Relaxed structures from a DFT study of interstitial Mn in In2O3 (Ia-3)

They can include metastable forms and reference structures, such as a clean host or a free molecule. Learned potentials proposed many of the starting structures, and made any amorphous part.

A periodic cell (In32MnO48, charge +5, net moment 4 μB), relaxed in DD-RSH-CAM:
81
Lattice="0 0 -10.1568 0 10.1568 0 10.1568 0 0" pbc="T T T"
In 5.095 10.137 -10.146
O 6.458 3.733 -9.18
O 1.405 6.44 -9.169
O 8.718 8.706 -9.161
O 3.275 1.347 -9.103
Mn 1.234 1.229 -8.905
O 1.362 9.498 -8.927
O 6.453 1.008 -8.754
O 9.513 1.224 -8.794
O 1.062 3.218 -8.785
O 3.745 4.144 -8.75
O 8.824 5.957 -8.751
O 6.063 6.491 -8.812
O 4.112 8.739 -8.805
In 5.089 2.581 -7.919
In 10.068 7.511 -7.925
In 2.254 5.075 -7.578
In 7.26 5.071 -7.614
In 7.984 10.121 -7.602
In 3.084 10.046 -7.479
In 5.14 7.592 -7.262
In 10.046 2.675 -7.074
O 1.362 1.051 -6.936
O 3.747 6.058 -6.471
O 6.448 9.187 -6.49
O 4.133 1.431 -6.403
O 6.077 3.645 -6.419
O 8.778 4.166 -6.42
O 0.967 6.445 -6.449
O 9.213 8.742 -6.435
O 8.755 1.354 -6.039
O 1.43 3.742 -6.012
O 6.509 6.417 -6.044
O 3.74 8.778 -5.989
In 2.477 7.298 -5.181
In 5.141 0.015 -5.053
In 2.602 2.271 -5.057
In 5.126 5.044 -5.132
In 7.619 7.946 -5.068
In 7.609 2.897 -5.022
In 0.013 5.089 -5.023
In 10.087 10.148 -5.044
O 1.395 8.834 -4.207
O 6.503 1.357 -4.081
O 3.673 3.848 -4.079
O 8.776 6.423 -4.107
O 4.231 6.718 -3.841
O 3.737 1.029 -3.688
O 1.008 1.398 -3.71
O 9.207 3.66 -3.703
O 6.427 4.122 -3.661
O 1.456 6.092 -3.683
O 6.035 8.72 -3.723
O 8.79 9.18 -3.646
In 5.1 2.57 -2.896
In 10.153 7.592 -2.944
In 2.253 10.085 -2.656
In 7.96 5.093 -2.55
In 7.216 10.155 -2.57
In 2.821 5.05 -2.506
In 10.113 2.527 -2.165
In 5.139 7.685 -2.102
O 1.004 8.719 -1.46
O 8.711 0.994 -1.439
O 4.152 3.728 -1.379
O 1.331 4.085 -1.378
O 6.426 6.069 -1.423
O 9.194 6.507 -1.358
O 3.727 9.227 -1.396
O 5.958 1.42 -1.328
O 3.646 6.449 -1.084
O 8.736 3.723 -0.952
O 6.533 8.841 -0.939
O 1.237 1.354 -0.64
In 9.849 9.841 -0.313
In 7.505 2.248 -0.084
In 2.682 3.046 -0.096
In 5.107 5.127 -0.009
In 10.127 5.099 -0.048
In 7.598 7.209 -0.005
In 2.542 7.987 -0.039
